Relaxed structures: LiPd7

In LiPd7, every Pd atom was replaced by Ag or Pt. Each began in the structure of LiPd7, and the atoms and the lattice relaxed within its symmetry.

LiPd7 (Fm-3m), relaxed in PBEsol (VASP):
{"group": "Fm-3m", "cell": {"a": 7.691}, "sites": [["Li", "4a", 0, 0, 0], ["Pd", "4b", 0, 0, 0.5], ["Pd", "24d", 0, 0.25, 0.25]]}

LiPd7 (Fm-3m), relaxed in RPBE (GPAW):
{"group": "Fm-3m", "cell": {"a": 7.903}, "sites": [["Li", "4a", 0, 0, 0], ["Pd", "4b", 0, 0, 0.5], ["Pd", "24d", 0, 0.25, 0.25]]}

LiPd7 (Fm-3m), relaxed in PBE (CP2K):
{"group": "Fm-3m", "cell": {"a": 7.851}, "sites": [["Li", "4a", 0, 0, 0], ["Pd", "4b", 0, 0, 0.5], ["Pd", "24d", 0, 0.25, 0.25]]}

LiAg7 (Fm-3m), relaxed in PBEsol (VASP):
{"group": "Fm-3m", "cell": {"a": 8.061}, "sites": [["Ag", "4b", 0, 0, 0.5], ["Ag", "24d", 0, 0.25, 0.25], ["Li", "4a", 0, 0, 0]]}

LiAg7 (Fm-3m), relaxed in RPBE (GPAW):
{"group": "Fm-3m", "cell": {"a": 8.37}, "sites": [["Ag", "4b", 0, 0, 0.5], ["Ag", "24d", 0, 0.25, 0.25], ["Li", "4a", 0, 0, 0]]}

LiAg7 (Fm-3m), relaxed in r2SCAN (GPAW):
{"group": "Fm-3m", "cell": {"a": 8.167}, "sites": [["Ag", "4b", 0, 0, 0.5], ["Ag", "24d", 0, 0.25, 0.25], ["Li", "4a", 0, 0, 0]]}

LiPt7 (Fm-3m), relaxed in PBEsol (VASP):
{"group": "Fm-3m", "cell": {"a": 7.748}, "sites": [["Li", "4a", 0, 0, 0], ["Pt", "4b", 0, 0, 0.5], ["Pt", "24d", 0, 0.25, 0.25]]}

LiPt7 (Fm-3m), relaxed in RPBE (GPAW):
{"group": "Fm-3m", "cell": {"a": 7.9}, "sites": [["Li", "4a", 0, 0, 0], ["Pt", "4b", 0, 0, 0.5], ["Pt", "24d", 0, 0.25, 0.25]]}

LiAg7 (Fm-3m), held on the lattice of LiPd7, relaxed in PBEsol (VASP):
{"group": "Fm-3m", "cell": {"a": 7.691}, "sites": [["Ag", "4b", 0, 0, 0.5], ["Ag", "24d", 0, 0.25, 0.25], ["Li", "4a", 0, 0, 0]]}

LiAg7 (Fm-3m), held on the lattice of LiPd7, relaxed in RPBE (GPAW):
{"group": "Fm-3m", "cell": {"a": 7.903}, "sites": [["Ag", "4b", 0, 0, 0.5], ["Ag", "24d", 0, 0.25, 0.25], ["Li", "4a", 0, 0, 0]]}

LiAg7 (Fm-3m), held on the lattice of LiPd7, relaxed in PBE (CP2K):
{"group": "Fm-3m", "cell": {"a": 7.851}, "sites": [["Ag", "4b", 0, 0, 0.5], ["Ag", "24d", 0, 0.25, 0.25], ["Li", "4a", 0, 0, 0]]}
